Relaxed structures: ZnMnSeTe

In ZnMnSeTe, the spins of the Mn atoms were started parallel, alternating in sign from one plane of Mn to the next, or absent. Indices refer to the conventional cell of the ordered crystal (R-3m). The atoms, the lattice and the sizes of the moments relaxed in each state.

ZnMnSeTe (R-3m), spins ferromagnetic, relaxed in LDA (VASP):
{"group": "R-3m", "cell": {"a": 3.657, "c": 39.316}, "sites": [["Mn", "3a", 0, 0, 0], ["Mn", "3b", 0, 0, 0.5], ["Se", "6c", 0, 0, 0.3717], ["Te", "6c", 0, 0, 0.1268], ["Zn", "6c", 0, 0, 0.2573]]}

ZnMnSeTe (R-3m), spins alternating (0001) planes, relaxed in LDA (VASP):
{"group": "R-3m", "cell": {"a": 3.7, "c": 38.778}, "sites": [["Mn", "3a", 0, 0, 0], ["Mn", "3b", 0, 0, 0.5], ["Se", "6c", 0, 0, 0.3723], ["Te", "6c", 0, 0, 0.1267], ["Zn", "6c", 0, 0, 0.2573]]}

ZnMnSeTe (started in R-3m), spins alternating (10-10) planes, relaxed in LDA (VASP):
{"group": "C2/m", "cell": {"a": 6.445, "b": 3.703, "c": 13.039, "beta": 99.67}, "sites": [["Mn", "2a", 0, 0, 0], ["Mn", "2d", 0, 0.5, 0.5], ["Se", "4i", 0.1273, 0.5, 0.8844], ["Te", "4i", 0.1289, 0, 0.3789], ["Zn", "4i", 0.2418, 0.5, 0.2282]]}

ZnMnSeTe (R-3m), no spin, relaxed in LDA (VASP):
{"group": "R-3m", "cell": {"a": 3.563, "c": 39.246}, "sites": [["Mn", "3a", 0, 0, 0], ["Mn", "3b", 0, 0, 0.5], ["Se", "6c", 0, 0, 0.3665], ["Te", "6c", 0, 0, 0.1279], ["Zn", "6c", 0, 0, 0.2576]]}
